Relaxed structures: InAl3As2Sb2

In InAl3As2Sb2, every Al atom was replaced by B or Ga. Each began in the structure of InAl3As2Sb2, and the atoms and the lattice relaxed within its symmetry.

InAl3As2Sb2 (R3m), relaxed in optB88-vdW (VASP):
{"group": "R3m", "cell": {"a": 4.305, "c": 42.122}, "sites": [["Al", "3a", 0, 0, 0.2479], ["Al", "3a", 0, 0, 0.505], ["Al", "3a", 0, 0, 0.752], ["As", "3a", 0, 0, 0.3066], ["As", "3a", 0, 0, 0.5641], ["In", "3a", 0, 0, 0.9955], ["Sb", "3a", 0, 0, 0.0631], ["Sb", "3a", 0, 0, 0.8158]]}

InAl3As2Sb2 (R3m), relaxed in HISS (our DFT code):
{"group": "R3m", "cell": {"a": 4.246, "c": 41.56}, "sites": [["Al", "3a", 0, 0, 0.2481], ["Al", "3a", 0, 0, 0.5051], ["Al", "3a", 0, 0, 0.7519], ["As", "3a", 0, 0, 0.3069], ["As", "3a", 0, 0, 0.5642], ["In", "3a", 0, 0, 0.9954], ["Sb", "3a", 0, 0, 0.0628], ["Sb", "3a", 0, 0, 0.8157]]}

InAl3As2Sb2 (R3m), relaxed in LDA (CP2K):
{"group": "R3m", "cell": {"a": 4.223, "c": 41.303}, "sites": [["Al", "3a", 0, 0, 0.248], ["Al", "3a", 0, 0, 0.5049], ["Al", "3a", 0, 0, 0.7519], ["As", "3a", 0, 0, 0.3068], ["As", "3a", 0, 0, 0.5642], ["In", "3a", 0, 0, 0.9955], ["Sb", "3a", 0, 0, 0.063], ["Sb", "3a", 0, 0, 0.8157]]}

InB3As2Sb2 (R3m), relaxed in PBEsol (our DFT code):
{"group": "R3m", "cell": {"a": 3.726, "c": 37.804}, "sites": [["As", "3a", 0, 0, 0.2968], ["As", "3a", 0, 0, 0.5593], ["B", "3a", 0, 0, 0.2426], ["B", "3a", 0, 0, 0.5046], ["B", "3a", 0, 0, 0.7583], ["In", "3a", 0, 0, 0.998], ["Sb", "3a", 0, 0, 0.072], ["Sb", "3a", 0, 0, 0.8184]]}

InB3As2Sb2 (R3m), relaxed in HSE06 (our DFT code):
{"group": "R3m", "cell": {"a": 3.745, "c": 37.751}, "sites": [["As", "3a", 0, 0, 0.2975], ["As", "3a", 0, 0, 0.5594], ["B", "3a", 0, 0, 0.2431], ["B", "3a", 0, 0, 0.5046], ["B", "3a", 0, 0, 0.7581], ["In", "3a", 0, 0, 0.9974], ["Sb", "3a", 0, 0, 0.0717], ["Sb", "3a", 0, 0, 0.8183]]}

InB3As2Sb2 (R3m), relaxed in HISS (our DFT code):
{"group": "R3m", "cell": {"a": 3.729, "c": 37.539}, "sites": [["As", "3a", 0, 0, 0.2977], ["As", "3a", 0, 0, 0.5595], ["B", "3a", 0, 0, 0.2432], ["B", "3a", 0, 0, 0.5045], ["B", "3a", 0, 0, 0.758], ["In", "3a", 0, 0, 0.9973], ["Sb", "3a", 0, 0, 0.0716], ["Sb", "3a", 0, 0, 0.8182]]}

InB3As2Sb2 (R3m), relaxed in LDA (CP2K):
{"group": "R3m", "cell": {"a": 3.704, "c": 37.505}, "sites": [["As", "3a", 0, 0, 0.297], ["As", "3a", 0, 0, 0.5593], ["B", "3a", 0, 0, 0.2427], ["B", "3a", 0, 0, 0.5046], ["B", "3a", 0, 0, 0.7582], ["In", "3a", 0, 0, 0.998], ["Sb", "3a", 0, 0, 0.0719], ["Sb", "3a", 0, 0, 0.8184]]}

InGa3As2Sb2 (R3m), relaxed in r2SCAN (our DFT code) (doubtful: two programs disagree under PBEsol):
{"group": "R3m", "cell": {"a": 4.254, "c": 41.689}, "sites": [["As", "3a", 0, 0, 0.3067], ["As", "3a", 0, 0, 0.5636], ["Ga", "3a", 0, 0, 0.2478], ["Ga", "3a", 0, 0, 0.5046], ["Ga", "3a", 0, 0, 0.7524], ["In", "3a", 0, 0, 0.9956], ["Sb", "3a", 0, 0, 0.0635], ["Sb", "3a", 0, 0, 0.8158]]}

InGa3As2Sb2 (R3m), relaxed in PBEsol (our DFT code) (doubtful: two programs disagree under PBEsol):
{"group": "R3m", "cell": {"a": 4.241, "c": 41.554}, "sites": [["As", "3a", 0, 0, 0.4363], ["As", "3a", 0, 0, 0.6932], ["Ga", "3a", 0, 0, 0.2477], ["Ga", "3a", 0, 0, 0.4953], ["Ga", "3a", 0, 0, 0.7523], ["In", "3a", 0, 0, 0.0044], ["Sb", "3a", 0, 0, 0.1842], ["Sb", "3a", 0, 0, 0.9366]]}

InGa3As2Sb2 (R3m), relaxed in optB88-vdW (VASP):
{"group": "R3m", "cell": {"a": 4.305, "c": 42.17}, "sites": [["As", "3a", 0, 0, 0.4363], ["As", "3a", 0, 0, 0.6932], ["Ga", "3a", 0, 0, 0.2477], ["Ga", "3a", 0, 0, 0.4954], ["Ga", "3a", 0, 0, 0.7523], ["In", "3a", 0, 0, 0.0044], ["Sb", "3a", 0, 0, 0.1842], ["Sb", "3a", 0, 0, 0.9365]]}

InGa3As2Sb2 (R3m), relaxed in HSE06 (our DFT code):
{"group": "R3m", "cell": {"a": 4.259, "c": 41.729}, "sites": [["As", "3a", 0, 0, 0.4364], ["As", "3a", 0, 0, 0.693], ["Ga", "3a", 0, 0, 0.2477], ["Ga", "3a", 0, 0, 0.4955], ["Ga", "3a", 0, 0, 0.7521], ["In", "3a", 0, 0, 0.0044], ["Sb", "3a", 0, 0, 0.1843], ["Sb", "3a", 0, 0, 0.9366]]}

InGa3As2Sb2 (R3m), relaxed in HISS (our DFT code):
{"group": "R3m", "cell": {"a": 4.227, "c": 41.432}, "sites": [["As", "3a", 0, 0, 0.4364], ["As", "3a", 0, 0, 0.6931], ["Ga", "3a", 0, 0, 0.2477], ["Ga", "3a", 0, 0, 0.4955], ["Ga", "3a", 0, 0, 0.752], ["In", "3a", 0, 0, 0.0044], ["Sb", "3a", 0, 0, 0.1843], ["Sb", "3a", 0, 0, 0.9366]]}

InGa3As2Sb2 (R3m), relaxed in LDA (CP2K):
{"group": "R3m", "cell": {"a": 4.209, "c": 41.228}, "sites": [["As", "3a", 0, 0, 0.4363], ["As", "3a", 0, 0, 0.6932], ["Ga", "3a", 0, 0, 0.2477], ["Ga", "3a", 0, 0, 0.4955], ["Ga", "3a", 0, 0, 0.7523], ["In", "3a", 0, 0, 0.0043], ["Sb", "3a", 0, 0, 0.1843], ["Sb", "3a", 0, 0, 0.9365]]}

InGa3As2Sb2 (R3m), held on the lattice of InAl3As2Sb2, relaxed in r2SCAN (our DFT code):
{"group": "R3m", "cell": {"a": 4.27, "c": 41.751}, "sites": [["As", "3a", 0, 0, 0.4364], ["As", "3a", 0, 0, 0.6932], ["Ga", "3a", 0, 0, 0.2477], ["Ga", "3a", 0, 0, 0.4954], ["Ga", "3a", 0, 0, 0.7522], ["In", "3a", 0, 0, 0.0045], ["Sb", "3a", 0, 0, 0.1842], ["Sb", "3a", 0, 0, 0.9365]]}

InGa3As2Sb2 (R3m), held on the lattice of InAl3As2Sb2, relaxed in PBEsol (our DFT code):
{"group": "R3m", "cell": {"a": 4.26, "c": 41.599}, "sites": [["As", "3a", 0, 0, 0.3068], ["As", "3a", 0, 0, 0.5638], ["Ga", "3a", 0, 0, 0.2477], ["Ga", "3a", 0, 0, 0.5047], ["Ga", "3a", 0, 0, 0.7523], ["In", "3a", 0, 0, 0.9955], ["Sb", "3a", 0, 0, 0.0634], ["Sb", "3a", 0, 0, 0.8158]]}

InGa3As2Sb2 (R3m), held on the lattice of InAl3As2Sb2, relaxed in HSE06 (our DFT code):
{"group": "R3m", "cell": {"a": 4.268, "c": 41.725}, "sites": [["As", "3a", 0, 0, 0.307], ["As", "3a", 0, 0, 0.5636], ["Ga", "3a", 0, 0, 0.2479], ["Ga", "3a", 0, 0, 0.5045], ["Ga", "3a", 0, 0, 0.7522], ["In", "3a", 0, 0, 0.9956], ["Sb", "3a", 0, 0, 0.0634], ["Sb", "3a", 0, 0, 0.8157]]}

InGa3As2Sb2 (R3m), held on the lattice of InAl3As2Sb2, relaxed in HISS (our DFT code):
{"group": "R3m", "cell": {"a": 4.248, "c": 41.538}, "sites": [["As", "3a", 0, 0, 0.307], ["As", "3a", 0, 0, 0.5635], ["Ga", "3a", 0, 0, 0.248], ["Ga", "3a", 0, 0, 0.5045], ["Ga", "3a", 0, 0, 0.7522], ["In", "3a", 0, 0, 0.9956], ["Sb", "3a", 0, 0, 0.0634], ["Sb", "3a", 0, 0, 0.8157]]}

InGa3As2Sb2 (R3m), held on the lattice of InAl3As2Sb2, relaxed in LDA (CP2K):
{"group": "R3m", "cell": {"a": 4.225, "c": 41.262}, "sites": [["As", "3a", 0, 0, 0.3069], ["As", "3a", 0, 0, 0.5637], ["Ga", "3a", 0, 0, 0.2477], ["Ga", "3a", 0, 0, 0.5045], ["Ga", "3a", 0, 0, 0.7523], ["In", "3a", 0, 0, 0.9957], ["Sb", "3a", 0, 0, 0.0635], ["Sb", "3a", 0, 0, 0.8158]]}
